Relaxed structures: LiCl

Films of LiCl with (10-10) faces were cut to different thicknesses. Each has the bulk's composition, and bare surfaces. The in-plane lattice was held at the bulk's, and all atoms relaxed.

The (10-10) surface of LiCl (P63mc), 3.4 Å film, relaxed in PBE (GPAW):
4
Lattice="3.9334 0 0 0 6.2846 0 0 0 14.1344" pbc="T T F"
Cl 1.967 6.155 6.359
Li 0 0.915 6.865
Li 1.967 4.058 7.269
Cl 0 3.012 7.776

The (10-10) surface of LiCl (P63mc), 6.8 Å film, relaxed in PBE (GPAW):
8
Lattice="3.9334 0 0 0 6.2846 0 0 0 17.5377" pbc="T T F"
Cl 1.967 6.275 6.418
Li 1.967 4.072 6.939
Li 0 0.694 7.453
Cl 0 3.1 7.709
Cl 0 6.242 9.829
Li 0 3.836 10.085
Li 1.967 0.93 10.598
Cl 1.967 3.133 11.12

The (10-10) surface of LiCl (P63mc), 10.2 Å film, relaxed in PBE (GPAW):
12
Lattice="3.9334 0 0 0 6.2846 0 0 0 20.941" pbc="T T F"
Cl 1.967 0.027 6.428
Li 1.967 4.097 6.874
Li 0 0.704 7.504
Cl 0 3.132 7.668
Cl 0 6.251 9.853
Li 0 3.857 9.982
Li 1.967 0.715 10.959
Cl 1.967 3.108 11.088
Cl 1.967 6.274 13.273
Li 1.967 3.847 13.437
Li 0 0.955 14.067
Cl 0 3.17 14.513
